Relaxed structures from a DFT study of As on O's site in ZrO2 (P21/c)

They can include metastable forms and reference structures, such as a clean host or a free molecule. Learned potentials proposed many of the starting structures, and made any amorphous part.

A periodic cell (AsO47Zr24, charge -1), relaxed in r2SCAN:
72
Lattice="6.0144 -5.2253 -5.2696 6.0144 5.2253 -5.2696 3.4302 0 10.5104" pbc="T T T"
O 8.492 0.846 -7.047
Zr 10.252 -0.231 -6.806
Zr 7.336 -2.814 -6.387
Zr 7.373 2.45 -6.431
O 9.095 -1.793 -6.133
O 6.259 -1.182 -5.324
O 10.873 1.198 -5.285
O 11.43 -1.288 -5.162
O 6.248 4.012 -5.163
O 8.107 -3.49 -4.473
O 8.11 1.909 -4.503
Zr 9.819 -2.386 -4.198
Zr 9.851 2.877 -4.127
Zr 6.965 0.38 -3.948
Zr 12.01 0.148 -3.654
O 8.782 -0.736 -3.596
O 5.355 1.391 -2.823
O 5.245 -4.051 -2.75
O 10.505 1.376 -2.716
As 6.173 -1.449 -2.546
O 10.96 -1.351 -2.511
O 5.83 3.867 -2.53
O 2.496 0.907 -1.858
O 7.767 1.01 -1.926
O 7.662 -4.446 -1.776
O 12.774 0.798 -1.729
Zr 9.332 -0.228 -1.557
Zr 4.215 -0.199 -1.514
Zr 14.549 -0.212 -1.546
Zr 6.49 2.389 -1.152
Zr 6.529 -3.095 -0.865
O 8.3 -1.819 -0.761
O 3.064 -1.696 -0.825
O 8.219 3.498 -0.815
O 10.015 1.239 -0.137
O 4.925 1.275 -0.144
O 10.593 -1.271 0.099
O 5.36 -1.272 0.222
O 7.241 1.721 0.777
O 12.306 1.767 0.83
O 7.251 -3.512 1.026
Zr 9.005 -2.381 1.12
Zr 8.95 2.828 1.075
Zr 0.878 0.242 1.546
Zr 6.045 0.231 1.515
Zr 11.188 0.202 1.494
O 12.914 -0.885 1.785
O 2.64 -0.843 1.828
O 7.801 -0.838 1.776
O 7.759 4.325 1.829
O 9.613 -3.884 2.52
O 4.465 1.357 2.507
O 9.626 1.351 2.469
O 10.126 -1.349 2.675
O 10.106 3.897 2.709
O 4.966 -1.33 2.781
O 6.786 0.873 3.44
Zr 3.414 -0.234 3.744
Zr 8.534 -0.193 3.672
Zr 5.586 -2.848 4.156
Zr 5.615 2.398 4.16
O 7.336 -1.758 4.359
O 7.363 3.468 4.41
O 9.199 1.356 5.045
O 9.195 -3.928 5.127
O 4.047 1.254 5.155
O 4.522 -1.287 5.371
O 6.374 1.75 6.055
Zr 8.056 -2.428 6.251
Zr 8.101 2.858 6.336
Zr 5.202 0.222 6.775
O 6.886 -0.869 7.021

A periodic cell (AsO47Zr24, charge +1), relaxed in r2SCAN:
72
Lattice="6.0144 -5.2253 -5.2696 6.0144 5.2253 -5.2696 3.4302 0 10.5104" pbc="T T T"
O 8.489 0.904 -7.063
Zr 10.245 -0.175 -6.786
Zr 7.371 -2.822 -6.408
Zr 7.355 2.469 -6.414
O 9.052 -1.691 -6.061
O 6.213 -1.074 -5.36
O 10.878 1.2 -5.219
O 11.418 -1.298 -5.148
O 6.237 4.067 -5.136
O 8.283 -3.681 -4.638
O 8.111 1.796 -4.486
Zr 9.871 -2.466 -4.242
Zr 9.809 2.893 -4.137
Zr 6.829 0.426 -3.9
Zr 6.894 -4.88 -3.658
Zr 12.009 0.145 -3.632
O 8.359 -1.074 -3.426
As 6.781 -2.064 -2.991
O 5.328 1.353 -2.798
O 10.412 1.344 -2.704
O 5.19 -3.82 -2.618
O 10.822 -1.33 -2.551
O 5.793 3.906 -2.518
O 2.591 0.923 -1.887
O 7.627 0.869 -1.891
O 12.756 0.807 -1.745
O 7.59 -4.534 -1.631
Zr 4.225 -0.187 -1.536
Zr 9.327 -0.205 -1.468
Zr 14.56 -0.198 -1.543
Zr 6.51 2.428 -1.135
Zr 11.568 2.379 -1.149
O 3.066 -1.677 -0.806
O 8.275 3.417 -0.84
Zr 6.518 -3 -0.745
O 8.243 -1.744 -0.678
O 4.943 1.271 -0.152
O 10.006 1.25 -0.106
O 5.398 -1.283 0.079
O 10.591 -1.252 0.093
O 7.231 1.747 0.792
O 12.332 1.771 0.773
O 7.295 -3.535 1.056
Zr 9.044 -2.378 1.145
Zr 8.958 2.844 1.088
Zr 6.07 0.224 1.508
Zr 11.198 0.237 1.511
O 2.585 -0.857 1.85
O 7.806 -0.831 1.777
O 12.922 -0.827 1.809
O 7.752 4.315 1.844
O 9.697 -3.899 2.515
O 4.462 1.337 2.498
O 9.622 1.375 2.487
O 4.956 -1.345 2.705
O 10.14 -1.34 2.677
O 10.14 3.915 2.708
O 6.774 0.9 3.421
Zr 8.53 -0.144 3.642
Zr 3.391 -0.221 3.743
Zr 5.606 2.418 4.148
O 7.309 -1.739 4.311
O 7.337 3.514 4.429
O 9.211 -3.888 5.1
O 4.057 1.276 5.149
O 9.17 1.425 5.071
O 4.551 -1.264 5.359
O 6.379 1.763 6.042
Zr 8.043 -2.389 6.132
Zr 8.085 2.917 6.334
Zr 5.237 0.227 6.75
O 7.055 -0.845 7.063

A periodic cell (AsO47Zr24, charge +3), relaxed in r2SCAN:
72
Lattice="6.0144 -5.2253 -5.2696 6.0144 5.2253 -5.2696 3.4302 0 10.5104" pbc="T T T"
O 8.516 0.809 -7.078
Zr 10.234 -0.25 -6.798
Zr 7.361 2.389 -6.439
O 9.094 -1.758 -6.083
O 10.94 1.209 -5.36
O 11.445 -1.289 -5.163
O 6.308 3.98 -5.182
O 6.294 -1.301 -5.142
O 8.237 -3.654 -4.576
O 8.135 1.784 -4.473
Zr 9.93 -2.346 -4.134
Zr 9.931 2.679 -4.142
Zr 7.071 0.255 -3.882
Zr 6.821 -5.016 -3.664
Zr 12.13 0.145 -3.729
O 8.64 -0.946 -3.448
O 5.412 1.32 -2.872
O 5.401 -3.7 -2.719
O 10.519 1.262 -2.744
O 11 -1.359 -2.525
O 5.84 3.872 -2.539
As 4.835 -0.394 -2.368
O 7.658 0.821 -1.879
O 7.685 -4.378 -1.845
O 2.387 0.834 -1.829
O 12.852 0.827 -1.83
Zr 14.591 -0.24 -1.587
Zr 9.405 -0.239 -1.521
Zr 6.55 2.373 -1.115
Zr 6.519 -2.884 -1
O 3.105 -1.864 -0.87
O 8.265 3.456 -0.914
O 8.172 -1.735 -0.825
Zr 3.387 0.049 -0.295
O 10.076 1.243 -0.153
O 4.957 1.335 -0.041
O 10.548 -1.295 0.079
O 5.378 -1.297 0.197
O 7.265 -3.531 0.793
O 7.298 1.716 0.765
O 12.365 1.763 0.787
Zr 8.996 -2.397 1.082
Zr 9.027 2.804 1.05
Zr 6.147 0.199 1.535
Zr 11.214 0.192 1.484
O 2.722 -0.801 1.605
O 13.011 -0.818 1.747
O 7.842 -0.872 1.781
O 7.836 4.315 1.778
O 9.611 -3.872 2.476
O 4.506 1.325 2.509
O 9.651 1.331 2.458
O 4.944 -1.398 2.74
O 10.152 -1.339 2.701
O 10.169 3.878 2.679
O 6.823 0.833 3.454
Zr 3.437 -0.216 3.708
Zr 8.566 -0.211 3.703
Zr 5.63 -2.863 4.108
Zr 10.746 -2.777 4.094
Zr 5.647 2.378 4.146
O 7.414 -1.822 4.313
O 7.397 3.452 4.395
O 9.238 -3.972 5.145
O 4.052 1.25 5.128
O 9.249 1.266 5.07
O 4.576 -1.267 5.338
O 6.369 1.77 6.087
Zr 8.089 -2.499 6.177
Zr 8.112 2.843 6.275
Zr 5.157 0.229 6.732
O 7.057 -0.795 6.862

A periodic cell (AsO47Zr24, atomic moments summing to 0.7 μB), relaxed in r2SCAN:
72
Lattice="6.0144 -5.2253 -5.2696 6.0144 5.2253 -5.2696 3.4302 0 10.5104" pbc="T T T"
O 8.481 0.841 -7.032
Zr 10.234 -0.235 -6.801
Zr 7.322 -2.82 -6.372
Zr 7.37 2.469 -6.442
O 9.089 -1.797 -6.138
O 6.231 -1.201 -5.254
O 10.868 1.186 -5.274
O 11.432 -1.297 -5.171
O 6.256 4.009 -5.173
O 8.101 1.961 -4.481
O 8.082 -3.457 -4.447
Zr 9.826 -2.394 -4.197
Zr 7.002 0.397 -3.978
O 8.81 -0.71 -3.619
Zr 11.999 0.129 -3.643
O 5.367 1.377 -2.822
O 5.284 -3.958 -2.72
O 10.486 1.374 -2.714
As 6.305 -1.446 -2.508
O 10.955 -1.366 -2.5
O 5.82 3.884 -2.538
O 7.693 0.901 -1.905
O 7.665 -4.491 -1.767
O 2.478 0.885 -1.831
O 12.764 0.79 -1.73
Zr 4.2 -0.179 -1.515
Zr 9.354 -0.234 -1.545
Zr 14.543 -0.214 -1.547
Zr 6.482 2.395 -1.156
Zr 11.59 2.37 -1.127
O 3.099 -1.723 -0.856
O 8.243 3.449 -0.86
Zr 6.543 -3.156 -0.846
O 8.266 -1.811 -0.759
O 10.022 1.229 -0.137
O 4.909 1.283 -0.145
O 10.574 -1.283 0.11
O 5.394 -1.256 0.17
O 7.239 1.72 0.765
O 12.308 1.764 0.827
O 7.256 -3.535 1.04
Zr 8.996 -2.384 1.135
Zr 3.86 -2.339 1.121
Zr 8.95 2.824 1.067
Zr 0.885 0.235 1.539
Zr 6.054 0.233 1.509
Zr 11.175 0.193 1.503
O 12.929 -0.853 1.781
O 2.671 -0.81 1.79
O 7.802 -0.843 1.791
O 7.755 4.312 1.825
O 9.619 -3.882 2.524
O 4.474 1.35 2.508
O 9.624 1.355 2.468
O 10.122 -1.342 2.707
O 10.111 3.905 2.699
O 4.984 -1.341 2.755
O 6.79 0.869 3.445
Zr 3.434 -0.243 3.731
Zr 8.53 -0.19 3.687
Zr 5.616 2.389 4.17
O 7.337 -1.772 4.367
O 7.361 3.465 4.42
O 9.209 1.357 5.041
O 9.177 -3.936 5.138
O 4.047 1.246 5.159
O 4.532 -1.291 5.364
O 6.373 1.754 6.076
Zr 8.014 -2.429 6.247
Zr 8.102 2.859 6.336
Zr 5.194 0.22 6.774
O 6.928 -0.853 7.025

A periodic cell (AsO47Zr24, charge +2, atomic moments summing to 0.7 μB), relaxed in r2SCAN:
72
Lattice="6.0144 -5.2253 -5.2696 6.0144 5.2253 -5.2696 3.4302 0 10.5104" pbc="T T T"
O 8.506 0.826 -7.088
Zr 10.231 -0.228 -6.803
Zr 7.337 2.375 -6.419
O 9.093 -1.753 -6.092
O 10.931 1.231 -5.371
O 11.432 -1.27 -5.162
O 6.3 3.97 -5.174
O 6.288 -1.314 -5.136
O 8.257 -3.652 -4.599
O 8.126 1.77 -4.455
Zr 9.912 -2.326 -4.136
Zr 9.907 2.684 -4.135
Zr 6.991 0.277 -3.83
Zr 12.125 0.155 -3.734
O 8.613 -0.939 -3.444
O 5.533 1.555 -2.881
O 5.395 -3.798 -2.744
O 10.517 1.265 -2.745
O 10.997 -1.352 -2.527
O 5.849 3.979 -2.508
As 4.909 -0.69 -2.315
O 7.711 -4.347 -1.864
O 2.413 0.839 -1.845
O 7.667 0.819 -1.837
O 12.852 0.819 -1.832
Zr 9.386 -0.244 -1.526
Zr 6.526 2.391 -1.151
Zr 6.494 -2.886 -1.043
O 8.273 3.463 -0.934
O 3.056 -1.863 -0.826
O 8.168 -1.75 -0.829
Zr 3.426 0.056 -0.33
O 10.068 1.239 -0.152
O 4.964 1.354 -0.038
O 10.537 -1.3 0.078
O 5.377 -1.285 0.222
O 7.243 -3.517 0.791
O 7.294 1.732 0.771
O 12.354 1.747 0.785
Zr 9.02 2.804 1.043
Zr 8.983 -2.411 1.075
Zr 6.153 0.216 1.532
Zr 11.193 0.19 1.489
O 2.749 -0.778 1.595
Zr 0.827 0.204 1.589
O 7.843 -0.871 1.78
O 12.982 -0.823 1.755
O 7.843 4.336 1.755
O 9.625 -3.879 2.469
O 4.512 1.34 2.51
O 9.632 1.329 2.46
O 4.944 -1.398 2.749
O 10.142 -1.343 2.703
O 10.169 3.869 2.682
O 6.811 0.814 3.468
Zr 3.445 -0.209 3.709
Zr 8.555 -0.231 3.719
Zr 8.581 4.978 3.673
Zr 5.625 -2.867 4.108
Zr 10.752 -2.777 4.092
Zr 5.653 2.386 4.147
O 7.413 -1.847 4.309
O 7.405 3.442 4.361
O 9.254 -3.985 5.129
O 4.061 1.241 5.133
O 9.231 1.25 5.07
O 4.587 -1.275 5.343
O 6.367 1.781 6.084
Zr 8.092 -2.536 6.199
Zr 8.118 2.86 6.307
Zr 5.201 0.218 6.736
O 7.09 -0.817 6.842

A periodic cell (AsO47Zr24, charge +5), relaxed in r2SCAN:
72
Lattice="6.0144 -5.2253 -5.2696 6.0144 5.2253 -5.2696 3.4302 0 10.5104" pbc="T T T"
O 8.484 0.891 -7.066
Zr 10.177 -0.203 -6.787
O 9.065 -1.752 -6.029
O 10.87 1.232 -5.298
O 11.476 -1.24 -5.19
O 6.198 3.923 -5.175
O 6.38 -1.398 -4.66
O 8.091 1.88 -4.466
O 8.085 -3.372 -4.276
Zr 10.101 -2.404 -4.242
Zr 6.904 0.557 -3.792
Zr 12.046 0.199 -3.657
O 8.604 -0.92 -3.466
As 7.339 -2.152 -3.265
O 5.32 -3.741 -2.71
O 5.324 1.367 -2.746
O 10.422 1.356 -2.726
O 10.929 -1.314 -2.535
O 5.774 3.916 -2.54
O 7.629 -4.395 -1.806
O 7.613 0.819 -1.846
O 12.793 0.878 -1.781
O 2.45 0.886 -1.743
Zr 14.527 -0.223 -1.562
Zr 4.107 -0.132 -1.491
Zr 9.4 -0.182 -1.445
Zr 6.535 2.439 -1.122
Zr 6.489 -2.981 -0.865
O 8.265 3.472 -0.898
O 8.22 -1.775 -0.824
O 3.044 -1.716 -0.837
O 5.421 -1.255 -0.067
O 4.901 1.3 -0.126
O 9.995 1.274 -0.122
O 10.527 -1.274 0.139
O 12.219 1.738 0.773
O 7.199 1.797 0.787
O 7.245 -3.504 0.916
Zr 8.985 -2.398 1.125
Zr 3.843 -2.342 1.064
Zr 8.952 2.858 1.068
Zr 6.067 0.219 1.455
Zr 11.11 0.201 1.549
Zr 0.82 0.057 1.562
O 2.641 -0.787 1.73
O 7.803 -0.816 1.736
O 12.884 -0.845 1.818
O 7.771 4.358 1.821
O 9.66 -3.876 2.491
O 4.469 1.371 2.487
O 9.575 1.379 2.495
O 4.976 -1.327 2.643
O 10.134 3.913 2.687
O 10.056 -1.315 2.844
O 6.733 0.886 3.387
Zr 3.405 -0.185 3.69
Zr 8.405 -0.121 3.654
Zr 5.541 -2.82 4.083
Zr 10.729 -2.814 4.09
Zr 10.745 2.453 4.076
Zr 5.577 2.412 4.154
O 7.422 -1.768 4.407
O 7.307 3.488 4.433
O 9.188 1.237 5.103
O 4.022 1.265 5.146
O 9.253 -3.962 5.156
O 4.571 -1.253 5.323
O 6.352 1.7 6.06
Zr 7.872 -2.557 6.263
Zr 7.994 2.862 6.33
Zr 5.17 0.196 6.743
O 7.144 -0.867 7.134

A periodic cell (AsO47Zr24, charge +4, atomic moments summing to 0.7 μB), relaxed in r2SCAN:
72
Lattice="6.0144 -5.2253 -5.2696 6.0144 5.2253 -5.2696 3.4302 0 10.5104" pbc="T T T"
O 8.517 0.829 -7.083
Zr 10.219 -0.241 -6.793
Zr 7.332 -2.775 -6.409
O 9.085 -1.743 -6.069
O 10.942 1.208 -5.355
O 11.443 -1.294 -5.16
O 6.308 3.988 -5.186
O 6.281 -1.304 -5.098
O 8.224 -3.656 -4.565
O 8.159 1.795 -4.503
Zr 9.936 -2.338 -4.13
Zr 9.953 2.675 -4.138
Zr 7.115 0.286 -3.899
Zr 12.129 0.14 -3.719
Zr 6.802 -5.019 -3.64
O 8.637 -0.949 -3.446
O 5.357 1.315 -2.875
O 5.408 -3.646 -2.72
O 10.511 1.26 -2.739
O 10.99 -1.357 -2.518
O 5.826 3.876 -2.536
As 4.782 -0.339 -2.417
O 7.626 0.82 -1.901
O 7.675 -4.388 -1.83
O 2.479 0.839 -1.832
O 12.849 0.823 -1.823
Zr 9.394 -0.239 -1.513
Zr 6.55 2.391 -1.105
Zr 6.531 -2.89 -0.977
O 3.114 -1.816 -0.893
O 8.268 3.45 -0.915
O 8.163 -1.726 -0.812
Zr 3.361 0.053 -0.212
O 10.053 1.24 -0.151
O 4.944 1.317 -0.077
O 10.539 -1.297 0.086
O 5.363 -1.282 0.195
O 7.264 -3.524 0.816
O 7.28 1.732 0.77
O 12.327 1.768 0.783
Zr 8.998 -2.393 1.1
Zr 9.025 2.805 1.051
Zr 6.16 0.198 1.537
Zr 11.192 0.187 1.492
O 2.699 -0.815 1.621
O 13.011 -0.792 1.742
O 7.856 -0.857 1.787
O 7.842 4.324 1.774
O 9.648 -3.872 2.494
O 4.5 1.32 2.493
O 9.64 1.339 2.47
O 4.939 -1.397 2.734
O 10.152 -1.334 2.726
O 10.181 3.89 2.669
O 6.811 0.823 3.468
Zr 3.437 -0.217 3.715
Zr 8.56 -0.203 3.722
Zr 8.574 4.983 3.674
Zr 5.606 -2.866 4.097
Zr 5.639 2.378 4.145
Zr 10.788 2.405 4.058
O 7.408 -1.837 4.298
O 7.393 3.449 4.383
O 9.241 -3.979 5.139
O 4.043 1.252 5.132
O 9.264 1.277 5.08
O 4.577 -1.264 5.333
Zr 8.063 -2.566 6.122
O 6.359 1.782 6.089
Zr 8.092 2.866 6.26
Zr 5.148 0.236 6.722
O 7.087 -0.776 6.824

A periodic cell (AsO47Zr24, charge -1), relaxed in r2SCAN:
72
Lattice="6.0144 -5.2253 -5.2696 6.0144 5.2253 -5.2696 3.4302 0 10.5104" pbc="T T T"
O 8.547 0.861 -7.075
Zr 10.338 -0.195 -6.82
Zr 7.329 -2.802 -6.365
Zr 7.386 2.399 -6.387
O 9.057 -1.729 -6.11
O 10.761 1.358 -5.361
O 6.254 -1.254 -5.167
O 11.311 -1.295 -5.151
O 6.27 3.962 -5.2
O 8.054 -3.461 -4.408
O 8.037 1.818 -4.392
Zr 9.81 -2.387 -4.181
Zr 9.817 2.828 -4.137
Zr 12.121 0.237 -3.834
Zr 6.904 0.221 -3.744
O 8.641 -0.846 -3.473
O 5.307 -3.817 -2.803
O 5.334 1.325 -2.773
O 10.467 1.304 -2.744
O 5.739 3.761 -2.656
O 10.971 -1.357 -2.553
O 5.788 -1.296 -2.553
O 7.597 0.776 -1.769
O 12.803 0.762 -1.816
O 2.486 0.888 -1.804
Zr 14.578 -0.232 -1.584
Zr 9.402 -0.229 -1.548
Zr 4.23 -0.137 -1.544
As 7.292 -4.918 -1.118
Zr 6.331 -2.64 -1.052
Zr 6.586 2.47 -1.142
O 8.583 3.096 -0.991
O 8.207 -1.813 -0.869
O 3.081 -1.728 -0.84
O 10.132 1.187 -0.102
O 4.938 1.324 -0.145
O 10.538 -1.301 0.078
O 5.34 -1.166 0.106
O 12.392 1.758 0.789
O 7.218 1.867 0.829
Zr 9.039 2.8 1.047
O 7.031 -3.162 1.108
Zr 8.911 -2.404 1.085
Zr 0.892 0.177 1.502
Zr 11.228 0.189 1.508
Zr 6.095 0.278 1.482
O 12.955 -0.848 1.745
O 7.887 -0.698 1.699
O 7.854 4.368 1.737
O 2.703 -0.772 1.783
O 9.609 -3.878 2.482
O 4.491 1.329 2.507
O 9.656 1.357 2.499
O 5.079 -1.411 2.671
O 10.105 -1.356 2.71
O 10.161 3.879 2.699
O 6.778 0.839 3.453
Zr 3.624 -0.28 3.73
Zr 8.541 -0.199 3.69
Zr 5.662 -2.907 4.103
Zr 5.619 2.426 4.142
O 7.401 -1.79 4.339
O 7.385 3.442 4.373
O 9.185 -3.962 5.101
O 4.084 1.262 5.145
O 9.206 1.264 5.104
O 4.648 -1.27 5.352
O 6.363 1.768 6.074
Zr 8.092 -2.379 6.317
Zr 8.109 2.802 6.305
Zr 5.193 0.235 6.773
O 6.931 -0.829 7.026

A periodic cell (AsO47Zr24, charge +1), relaxed in r2SCAN:
72
Lattice="6.0144 -5.2253 -5.2696 6.0144 5.2253 -5.2696 3.4302 0 10.5104" pbc="T T T"
O 8.548 0.898 -7.079
Zr 10.278 -0.207 -6.764
Zr 7.316 -2.797 -6.385
Zr 7.355 2.411 -6.395
O 9.037 -1.737 -6.104
O 10.785 1.342 -5.357
O 11.287 -1.354 -5.156
O 6.251 -1.252 -5.18
O 6.274 3.982 -5.183
O 8.026 -3.451 -4.39
O 8.022 1.842 -4.397
Zr 9.779 -2.411 -4.17
Zr 9.783 2.84 -4.144
Zr 12 0.127 -3.755
Zr 6.905 0.233 -3.768
O 8.657 -0.81 -3.515
O 5.435 -3.83 -2.762
O 5.329 1.388 -2.757
O 10.449 1.318 -2.748
O 5.771 -1.266 -2.579
O 10.951 -1.359 -2.538
O 5.881 3.924 -2.521
O 12.848 0.874 -1.92
O 7.589 0.769 -1.795
O 2.474 0.893 -1.814
Zr 9.372 -0.215 -1.558
Zr 14.571 -0.221 -1.605
Zr 4.198 -0.157 -1.548
Zr 6.314 -2.642 -1.129
Zr 6.505 2.38 -1.14
O 8.231 -1.841 -0.953
O 8.355 3.302 -1.006
O 3.048 -1.698 -0.798
As 7.489 -4.897 -0.599
O 10.095 1.244 -0.13
O 4.895 1.265 -0.13
O 10.552 -1.259 0.078
O 5.366 -1.23 0.078
O 7.232 -3.43 0.726
O 12.435 1.713 0.764
O 7.255 1.753 0.766
Zr 9.025 -2.366 1.039
Zr 8.999 2.815 1.045
Zr 0.867 0.185 1.454
Zr 6.102 0.246 1.458
Zr 11.235 0.222 1.509
O 7.832 -0.852 1.715
O 12.98 -0.848 1.822
O 2.668 -0.721 1.874
O 7.733 4.215 1.866
O 9.61 -3.865 2.438
O 4.515 1.326 2.49
O 9.651 1.355 2.471
O 5.091 -1.433 2.655
O 10.127 -1.334 2.701
O 10.132 3.897 2.689
O 6.815 0.869 3.403
Zr 3.721 -0.243 3.706
Zr 8.548 -0.205 3.69
Zr 5.662 -2.901 4.118
Zr 5.693 2.436 4.13
O 7.375 -1.743 4.389
O 7.368 3.537 4.47
O 9.185 -3.956 5.091
O 4.183 1.295 5.108
O 9.201 1.282 5.094
O 4.61 -1.279 5.34
O 6.422 1.764 6.071
Zr 8.106 -2.369 6.308
Zr 8.12 2.853 6.354
Zr 5.214 0.242 6.761
O 6.905 -0.867 7.046

A periodic cell (AsO47Zr24, charge +3), relaxed in r2SCAN:
72
Lattice="6.0144 -5.2253 -5.2696 6.0144 5.2253 -5.2696 3.4302 0 10.5104" pbc="T T T"
O 8.526 0.881 -7.084
Zr 10.172 -0.21 -6.738
Zr 7.327 2.394 -6.368
As 13.216 -0.117 -6.332
O 9.03 -1.74 -6.088
O 10.818 1.311 -5.372
O 6.22 3.931 -5.152
O 11.28 -1.356 -5.114
O 6.256 -1.269 -5.144
O 8.075 -3.489 -4.445
O 8.04 1.79 -4.425
Zr 9.799 2.794 -4.161
Zr 9.762 -2.376 -4.143
Zr 12.039 0.204 -3.787
Zr 6.889 0.235 -3.741
O 8.623 -0.82 -3.476
O 5.629 -3.841 -2.677
O 10.452 1.331 -2.732
O 5.319 1.488 -2.743
O 10.946 -1.338 -2.537
O 5.763 -1.245 -2.518
O 6.131 4.11 -2.264
O 12.802 0.805 -1.864
O 2.463 0.891 -1.843
O 7.633 0.852 -1.778
Zr 14.541 -0.208 -1.6
Zr 4.148 -0.193 -1.546
Zr 9.402 -0.206 -1.545
Zr 6.405 2.27 -1.064
Zr 6.376 -2.61 -1.028
O 8.254 -1.87 -0.947
O 8.221 3.607 -0.855
O 3.03 -1.725 -0.813
O 4.892 1.233 -0.113
O 10.071 1.272 -0.109
O 10.552 -1.27 0.08
O 5.359 -1.242 0.082
O 12.45 1.689 0.798
O 7.269 1.774 0.784
O 7.154 -3.345 0.858
Zr 8.968 -2.414 1.068
Zr 9.036 2.813 1.127
Zr 0.935 0.189 1.359
Zr 6.134 0.228 1.483
Zr 11.225 0.197 1.503
O 7.858 -0.808 1.722
O 7.812 4.377 1.714
O 13.093 -0.853 1.828
O 2.718 -0.796 1.816
O 9.597 -3.882 2.466
O 4.499 1.339 2.487
O 9.654 1.343 2.501
O 5.107 -1.42 2.665
O 10.132 -1.343 2.708
O 10.114 3.88 2.712
O 6.762 0.823 3.435
Zr 3.759 -0.249 3.623
Zr 8.532 -0.23 3.705
Zr 10.731 -2.804 4.113
Zr 5.602 2.429 4.106
Zr 5.686 -2.903 4.15
O 7.356 3.445 4.349
O 7.4 -1.786 4.415
O 9.185 -3.971 5.101
O 4.021 1.227 5.099
O 9.173 1.25 5.115
O 4.581 -1.312 5.323
O 6.315 1.76 6.031
Zr 8.019 2.769 6.242
Zr 8.13 -2.384 6.348
Zr 5.168 0.207 6.76
O 6.905 -0.863 7.03

A periodic cell (AsO47Zr24, atomic moments summing to 0.7 μB), relaxed in r2SCAN:
72
Lattice="6.0144 -5.2253 -5.2696 6.0144 5.2253 -5.2696 3.4302 0 10.5104" pbc="T T T"
O 8.528 0.862 -7.072
Zr 10.29 -0.198 -6.792
Zr 7.318 -2.797 -6.372
Zr 7.361 2.398 -6.385
O 9.055 -1.737 -6.105
O 10.753 1.346 -5.366
O 6.251 -1.259 -5.166
O 11.326 -1.304 -5.165
O 6.271 3.969 -5.176
O 8.054 -3.454 -4.395
O 8.022 1.819 -4.386
Zr 9.815 -2.391 -4.176
Zr 9.794 2.819 -4.134
Zr 12.098 0.212 -3.818
Zr 6.902 0.214 -3.75
O 8.649 -0.838 -3.492
O 5.353 -3.821 -2.777
O 5.332 1.361 -2.756
O 10.46 1.298 -2.743
O 10.974 -1.365 -2.552
O 5.767 -1.279 -2.558
O 5.835 3.852 -2.562
O 7.588 0.739 -1.766
O 12.815 0.779 -1.838
O 2.47 0.886 -1.802
Zr 9.399 -0.242 -1.554
Zr 14.577 -0.232 -1.586
Zr 4.198 -0.15 -1.542
Zr 11.68 2.302 -1.158
Zr 6.294 -2.627 -1.07
Zr 6.542 2.382 -1.138
As 7.384 -4.898 -0.993
O 8.475 3.166 -0.999
O 8.21 -1.854 -0.909
O 3.061 -1.729 -0.827
O 10.109 1.202 -0.114
O 4.914 1.296 -0.134
O 10.536 -1.295 0.076
O 5.33 -1.187 0.098
O 12.403 1.729 0.788
O 7.218 1.823 0.818
O 7.058 -3.212 1.014
Zr 9.017 2.8 1.044
Zr 8.926 -2.403 1.072
Zr 0.897 0.196 1.482
Zr 11.215 0.192 1.51
Zr 6.097 0.255 1.482
O 7.875 -0.737 1.705
O 2.696 -0.765 1.813
O 12.972 -0.85 1.781
O 7.824 4.328 1.767
O 9.601 -3.877 2.472
O 4.498 1.322 2.507
O 9.646 1.353 2.492
O 5.093 -1.437 2.661
O 10.111 -1.352 2.711
O 10.148 3.88 2.701
O 6.776 0.83 3.451
Zr 3.691 -0.285 3.719
Zr 8.538 -0.205 3.697
Zr 5.645 2.427 4.146
O 7.395 -1.791 4.357
O 7.39 3.457 4.407
O 9.193 -3.963 5.105
O 4.107 1.259 5.135
O 9.195 1.266 5.11
O 4.634 -1.288 5.349
O 6.382 1.773 6.085
Zr 8.089 -2.381 6.318
Zr 8.117 2.828 6.339
Zr 5.194 0.237 6.771
O 6.915 -0.841 7.033

A periodic cell (AsO47Zr24, charge +2, atomic moments summing to 0.7 μB), relaxed in r2SCAN:
72
Lattice="6.0144 -5.2253 -5.2696 6.0144 5.2253 -5.2696 3.4302 0 10.5104" pbc="T T T"
O 8.555 0.901 -7.089
Zr 10.253 -0.219 -6.777
Zr 7.31 -2.804 -6.388
Zr 7.348 2.402 -6.393
O 9.028 -1.738 -6.105
O 10.83 1.324 -5.362
O 6.252 -1.259 -5.166
O 6.27 3.97 -5.193
O 11.264 -1.355 -5.146
O 8.035 -3.479 -4.402
O 8.039 1.823 -4.418
Zr 9.756 -2.399 -4.164
Zr 9.788 2.835 -4.16
Zr 6.899 0.241 -3.764
Zr 11.966 0.152 -3.745
O 8.64 -0.815 -3.495
O 5.313 1.383 -2.757
O 5.52 -3.843 -2.723
O 10.435 1.337 -2.741
O 5.78 -1.269 -2.556
O 10.946 -1.341 -2.534
O 5.878 3.917 -2.516
O 12.826 0.854 -1.905
O 7.619 0.848 -1.801
O 2.474 0.888 -1.824
Zr 4.185 -0.171 -1.553
Zr 9.371 -0.2 -1.55
Zr 14.567 -0.204 -1.613
Zr 6.345 -2.628 -1.1
Zr 6.428 2.362 -1.133
O 8.232 -1.844 -0.952
O 8.239 3.509 -0.923
O 3.047 -1.704 -0.797
As 7.492 -5.077 -0.592
O 4.898 1.255 -0.132
O 10.072 1.277 -0.131
O 10.546 -1.25 0.074
O 5.383 -1.242 0.069
O 7.257 -3.467 0.736
O 12.433 1.713 0.773
O 7.268 1.771 0.761
Zr 9.022 -2.379 1.049
Zr 9.024 2.815 1.077
Zr 0.878 0.158 1.43
Zr 11.23 0.219 1.506
Zr 6.135 0.252 1.452
O 7.838 -0.851 1.716
O 12.985 -0.843 1.802
O 7.767 4.3 1.781
O 2.681 -0.743 1.878
O 9.617 -3.868 2.448
O 4.525 1.346 2.479
O 9.647 1.35 2.485
O 5.104 -1.426 2.644
O 10.127 -1.334 2.706
O 10.126 3.888 2.686
O 6.795 0.85 3.411
Zr 3.778 -0.217 3.656
Zr 8.545 -0.214 3.699
Zr 5.675 -2.892 4.131
Zr 5.686 2.449 4.129
O 7.387 -1.756 4.401
O 7.386 3.51 4.42
O 9.178 -3.966 5.098
O 4.156 1.289 5.104
O 9.198 1.275 5.103
O 4.599 -1.279 5.321
O 6.404 1.775 6.063
Zr 8.119 -2.383 6.322
Zr 8.112 2.844 6.338
Zr 5.216 0.239 6.757
O 6.91 -0.873 7.041
